Relaxed structures: CsK2I3

In CsK2I3, every K atom was replaced by Na, Rb or Tl. Each began in the structure of CsK2I3, and the atoms and the lattice relaxed within its symmetry.

CsK2I3 (P-3m1), relaxed in WC (GPAW):
{"group": "P-3m1", "cell": {"a": 5.106, "c": 12.591}, "sites": [["Cs", "1a", 0, 0, 0], ["I", "1b", 0, 0, 0.5], ["I", "2d", "1/3", "2/3", 0.8118], ["K", "2d", "1/3", "2/3", 0.3439]]}

CsK2I3 (P-3m1), relaxed in rSCAN (VASP):
{"group": "P-3m1", "cell": {"a": 5.163, "c": 12.786}, "sites": [["Cs", "1a", 0, 0, 0], ["I", "1b", 0, 0, 0.5], ["I", "2d", "1/3", "2/3", 0.8101], ["K", "2d", "1/3", "2/3", 0.3447]]}

CsK2I3 (P-3m1), relaxed in TM (VASP):
{"group": "P-3m1", "cell": {"a": 5.072, "c": 12.632}, "sites": [["Cs", "1a", 0, 0, 0], ["I", "1b", 0, 0, 0.5], ["I", "2d", "1/3", "2/3", 0.8086], ["K", "2d", "1/3", "2/3", 0.3455]]}

CsK2I3 (P-3m1), relaxed in PBEsol0 (our DFT code):
{"group": "P-3m1", "cell": {"a": 5.092, "c": 12.577}, "sites": [["Cs", "1a", 0, 0, 0], ["I", "1b", 0, 0, 0.5], ["I", "2d", "1/3", "2/3", 0.8113], ["K", "2d", "1/3", "2/3", 0.3441]]}

CsK2I3 (P-3m1), relaxed in LDA (SIESTA):
{"group": "P-3m1", "cell": {"a": 4.946, "c": 12.027}, "sites": [["Cs", "1a", 0, 0, 0], ["I", "1b", 0, 0, 0.5], ["I", "2d", "1/3", "2/3", 0.8085], ["K", "2d", "1/3", "2/3", 0.3448]]}

CsNa2I3 (P-3m1), relaxed in PBEsol (VASP):
{"group": "P-3m1", "cell": {"a": 4.752, "c": 12.052}, "sites": [["Cs", "1a", 0, 0, 0], ["I", "1b", 0, 0, 0.5], ["I", "2d", "1/3", "2/3", 0.7903], ["Na", "2d", "1/3", "2/3", 0.3538]]}

CsNa2I3 (P-3m1), relaxed in r2SCAN (our DFT code):
{"group": "P-3m1", "cell": {"a": 4.796, "c": 12.294}, "sites": [["Cs", "1a", 0, 0, 0], ["I", "1b", 0, 0, 0.5], ["I", "2d", "1/3", "2/3", 0.7892], ["Na", "2d", "1/3", "2/3", 0.3542]]}

CsNa2I3 (P-3m1), relaxed in rSCAN (VASP):
{"group": "P-3m1", "cell": {"a": 4.79, "c": 12.288}, "sites": [["Cs", "1a", 0, 0, 0], ["I", "1b", 0, 0, 0.5], ["I", "2d", "1/3", "2/3", 0.7885], ["Na", "2d", "1/3", "2/3", 0.3554]]}

CsNa2I3 (P-3m1), relaxed in PBEsol0 (our DFT code):
{"group": "P-3m1", "cell": {"a": 4.745, "c": 12.073}, "sites": [["Cs", "1a", 0, 0, 0], ["I", "1b", 0, 0, 0.5], ["I", "2d", "1/3", "2/3", 0.7902], ["Na", "2d", "1/3", "2/3", 0.3538]]}

CsNa2I3 (P-3m1), relaxed in LDA (SIESTA):
{"group": "P-3m1", "cell": {"a": 4.639, "c": 11.641}, "sites": [["Cs", "1a", 0, 0, 0], ["I", "1b", 0, 0, 0.5], ["I", "2d", "1/3", "2/3", 0.788], ["Na", "2d", "1/3", "2/3", 0.3541]]}

CsRb2I3 (P-3m1), relaxed in rSCAN (VASP):
{"group": "P-3m1", "cell": {"a": 5.325, "c": 13.091}, "sites": [["Cs", "1a", 0, 0, 0], ["I", "1b", 0, 0, 0.5], ["I", "2d", "1/3", "2/3", 0.8204], ["Rb", "2d", "1/3", "2/3", 0.3397]]}

CsRb2I3 (P-3m1), relaxed in TM (VASP):
{"group": "P-3m1", "cell": {"a": 5.239, "c": 12.909}, "sites": [["Cs", "1a", 0, 0, 0], ["I", "1b", 0, 0, 0.5], ["I", "2d", "1/3", "2/3", 0.8197], ["Rb", "2d", "1/3", "2/3", 0.3401]]}

CsRb2I3 (P-3m1), relaxed in PBEsol0 (our DFT code):
{"group": "P-3m1", "cell": {"a": 5.238, "c": 12.865}, "sites": [["Cs", "1a", 0, 0, 0], ["I", "1b", 0, 0, 0.5], ["I", "2d", "1/3", "2/3", 0.8212], ["Rb", "2d", "1/3", "2/3", 0.3393]]}

CsRb2I3 (P-3m1), relaxed in LDA (SIESTA):
{"group": "P-3m1", "cell": {"a": 5.063, "c": 12.375}, "sites": [["Cs", "1a", 0, 0, 0], ["I", "1b", 0, 0, 0.5], ["I", "2d", "1/3", "2/3", 0.8201], ["Rb", "2d", "1/3", "2/3", 0.3393]]}

CsTl2I3 (P-3m1), relaxed in PBEsol (VASP):
{"group": "P-3m1", "cell": {"a": 5.034, "c": 12.38}, "sites": [["Cs", "1a", 0, 0, 0], ["I", "1b", 0, 0, 0.5], ["I", "2d", "1/3", "2/3", 0.8072], ["Tl", "2d", "1/3", "2/3", 0.3472]]}

CsTl2I3 (P-3m1), relaxed in r2SCAN (our DFT code):
{"group": "P-3m1", "cell": {"a": 5.152, "c": 12.634}, "sites": [["Cs", "1a", 0, 0, 0], ["I", "1b", 0, 0, 0.5], ["I", "2d", "1/3", "2/3", 0.8087], ["Tl", "2d", "1/3", "2/3", 0.3466]]}

CsTl2I3 (P-3m1), relaxed in WC (GPAW):
{"group": "P-3m1", "cell": {"a": 5.031, "c": 12.352}, "sites": [["Cs", "1a", 0, 0, 0], ["I", "1b", 0, 0, 0.5], ["I", "2d", "1/3", "2/3", 0.8062], ["Tl", "2d", "1/3", "2/3", 0.3479]]}

CsTl2I3 (P-3m1), relaxed in rSCAN (VASP):
{"group": "P-3m1", "cell": {"a": 5.155, "c": 12.638}, "sites": [["Cs", "1a", 0, 0, 0], ["I", "1b", 0, 0, 0.5], ["I", "2d", "1/3", "2/3", 0.8085], ["Tl", "2d", "1/3", "2/3", 0.3467]]}

CsTl2I3 (P-3m1), relaxed in TM (VASP):
{"group": "P-3m1", "cell": {"a": 5.092, "c": 12.407}, "sites": [["Cs", "1a", 0, 0, 0], ["I", "1b", 0, 0, 0.5], ["I", "2d", "1/3", "2/3", 0.8068], ["Tl", "2d", "1/3", "2/3", 0.3481]]}

CsTl2I3 (P-3m1), relaxed in PBEsol0 (our DFT code):
{"group": "P-3m1", "cell": {"a": 5.058, "c": 12.437}, "sites": [["Cs", "1a", 0, 0, 0], ["I", "1b", 0, 0, 0.5], ["I", "2d", "1/3", "2/3", 0.8087], ["Tl", "2d", "1/3", "2/3", 0.3464]]}

CsTl2I3 (P-3m1), relaxed in LDA (SIESTA):
{"group": "P-3m1", "cell": {"a": 4.91, "c": 12.051}, "sites": [["Cs", "1a", 0, 0, 0], ["I", "1b", 0, 0, 0.5], ["I", "2d", "1/3", "2/3", 0.8082], ["Tl", "2d", "1/3", "2/3", 0.3464]]}

CsTl2I3 (P-3m1), held on the lattice of CsK2I3, relaxed in HSE06 (our DFT code):
{"group": "P-3m1", "cell": {"a": 5.196, "c": 12.82}, "sites": [["Cs", "1a", 0, 0, 0], ["I", "1b", 0, 0, 0.5], ["I", "2d", "1/3", "2/3", 0.811], ["Tl", "2d", "1/3", "2/3", 0.3451]]}

CsTl2I3 (P-3m1), held on the lattice of CsK2I3, relaxed in PBEsol (VASP):
{"group": "P-3m1", "cell": {"a": 5.095, "c": 12.568}, "sites": [["Cs", "1a", 0, 0, 0], ["I", "1b", 0, 0, 0.5], ["I", "2d", "1/3", "2/3", 0.807], ["Tl", "2d", "1/3", "2/3", 0.3472]]}

CsTl2I3 (P-3m1), held on the lattice of CsK2I3, relaxed in r2SCAN (our DFT code):
{"group": "P-3m1", "cell": {"a": 5.155, "c": 12.781}, "sites": [["Cs", "1a", 0, 0, 0], ["I", "1b", 0, 0, 0.5], ["I", "2d", "1/3", "2/3", 0.809], ["Tl", "2d", "1/3", "2/3", 0.3463]]}

CsTl2I3 (P-3m1), held on the lattice of CsK2I3, relaxed in rSCAN (VASP):
{"group": "P-3m1", "cell": {"a": 5.163, "c": 12.786}, "sites": [["Cs", "1a", 0, 0, 0], ["I", "1b", 0, 0, 0.5], ["I", "2d", "1/3", "2/3", 0.8087], ["Tl", "2d", "1/3", "2/3", 0.3464]]}

CsTl2I3 (P-3m1), held on the lattice of CsK2I3, relaxed in TM (VASP):
{"group": "P-3m1", "cell": {"a": 5.072, "c": 12.634}, "sites": [["Cs", "1a", 0, 0, 0], ["I", "1b", 0, 0, 0.5], ["I", "2d", "1/3", "2/3", 0.8077], ["Tl", "2d", "1/3", "2/3", 0.3474]]}

CsTl2I3 (P-3m1), held on the lattice of CsK2I3, relaxed in PBEsol0 (our DFT code):
{"group": "P-3m1", "cell": {"a": 5.092, "c": 12.579}, "sites": [["Cs", "1a", 0, 0, 0], ["I", "1b", 0, 0, 0.5], ["I", "2d", "1/3", "2/3", 0.8087], ["Tl", "2d", "1/3", "2/3", 0.3463]]}

CsTl2I3 (P-3m1), held on the lattice of CsK2I3, relaxed in LDA (SIESTA):
{"group": "P-3m1", "cell": {"a": 4.946, "c": 12.028}, "sites": [["Cs", "1a", 0, 0, 0], ["I", "1b", 0, 0, 0.5], ["I", "2d", "1/3", "2/3", 0.8078], ["Tl", "2d", "1/3", "2/3", 0.3467]]}
